Crystal record: MgSnP (P4/nmm)

This crystal was modelled from SrSnP (P4/nmm) by replacing Sr by Mg.

The geometry is from r2SCAN (our DFT code, 500 eV cutoff) under symmetry constraints. Values from PBEsol (our DFT code) and the machine-learned potential MACE-MPA-0 follow a separate relaxation.

Computing times, on virtual CPUs of a shared Intel Xeon (Granite Rapids) server
Method | k-points | One run
r2SCAN (our DFT code) | 10×10×5 | 35 s on 1 CPU
r2SCAN (VASP) | 10×10×5 | not given
PBEsol (our DFT code) | 10×10×5 | 16 s on 1 CPU
r2SCAN+D3(BJ) (VASP) | 10×10×5 | not given
HSE06 (our DFT code) | 5×5×3 | 2.4 min on 1 CPU
MACE-MPA-0 | n/a | under 1 s on 1 CPU
One run is the wall time to compute the 6-atom cell from scratch, at fixed geometry with those k-points, plus any analysis of its bands, orbitals and charges, which differs between methods.

A machine-learned potential finds that this structure, once disturbed, distorts and gains at least 23 meV per atom. The density of states is a broadened average over interpolated bands, and can be 20% or more from the value at the Fermi level itself. The formation energy's elemental references include orthorhombic P.

The crystal is tetragonal (P4/nmm). Its primitive cell in POSCAR format:
MgSnP
1.0
3.9155 0 0
0 3.9155 0
0 0 8.8534
P Mg Sn
2 2 2
Direct
0 0.5 0.3333
0.5 0 0.6667
0 0.5 0.6319
0.5 0 0.3681
0.5 0 0.9481
0 0.5 0.0519

Property | Method and value
Formation energy (eV/atom) | r2SCAN gives −0.308, PBEsol gives −0.273, MACE-MPA-0 gives −0.257
Volume per atom (Å³) | r2SCAN gives 22.62, PBEsol gives 22.27, MACE-MPA-0 gives 22.85
Bulk modulus (GPa) | PBEsol gives 59, MACE-MPA-0 gives 57
Density of states at E_F (states/eV per atom) | r2SCAN gives 0.16, PBEsol gives 0.19
Highest phonon at Γ (cm⁻¹) | PBEsol gives 353, MACE-MPA-0 gives 294

It has no band gap in r2SCAN, and the states at the Fermi level are mainly Sn p and P p.

At 0 K, MACE-MPA-0 finds no imaginary vibration in a supercell of 24 atoms.